Relaxed structures: RhCoAl2

In RhCoAl2, every Co atom was replaced by Cu, Ir or Pt. Each began in the structure of RhCoAl2, and the atoms and the lattice relaxed within its symmetry.

RhCoAl2 (P4/mmm), spin-polarized, relaxed in LDA (VASP):
{"group": "P4/mmm", "cell": {"a": 2.886, "c": 5.738}, "sites": [["Al", "2g", 0, 0, 0.2363], ["Co", "1c", 0.5, 0.5, 0], ["Rh", "1d", 0.5, 0.5, 0.5]]}

RhCuAl2 (P4/mmm), relaxed in r2SCAN (VASP):
{"group": "P4/mmm", "cell": {"a": 2.967, "c": 5.946}, "sites": [["Al", "2g", 0, 0, 0.249], ["Cu", "1c", 0.5, 0.5, 0], ["Rh", "1d", 0.5, 0.5, 0.5]]}

RhPtAl2 (P4/mmm), relaxed in r2SCAN (VASP):
{"group": "P4/mmm", "cell": {"a": 3.093, "c": 5.775}, "sites": [["Al", "2g", 0, 0, 0.2561], ["Pt", "1c", 0.5, 0.5, 0], ["Rh", "1d", 0.5, 0.5, 0.5]]}

RhPtAl2 (P4/mmm), relaxed in LDA (VASP):
{"group": "P4/mmm", "cell": {"a": 3.072, "c": 5.722}, "sites": [["Al", "2g", 0, 0, 0.2569], ["Pt", "1c", 0.5, 0.5, 0], ["Rh", "1d", 0.5, 0.5, 0.5]]}

RhIrAl2 (P4/mmm), held on the lattice of RhCoAl2, relaxed in r2SCAN (VASP):
{"group": "P4/mmm", "cell": {"a": 2.92, "c": 5.772}, "sites": [["Al", "2g", 0, 0, 0.2537], ["Ir", "1c", 0.5, 0.5, 0], ["Rh", "1d", 0.5, 0.5, 0.5]]}

RhIrAl2 (P4/mmm), held on the lattice of RhCoAl2, relaxed in PBEsol (GPAW):
{"group": "P4/mmm", "cell": {"a": 2.918, "c": 5.793}, "sites": [["Al", "2g", 0, 0, 0.2536], ["Ir", "1c", 0.5, 0.5, 0], ["Rh", "1d", 0.5, 0.5, 0.5]]}

RhIrAl2 (P4/mmm), held on the lattice of RhCoAl2, relaxed in LDA (VASP):
{"group": "P4/mmm", "cell": {"a": 2.887, "c": 5.737}, "sites": [["Al", "2g", 0, 0, 0.2544], ["Ir", "1c", 0.5, 0.5, 0], ["Rh", "1d", 0.5, 0.5, 0.5]]}
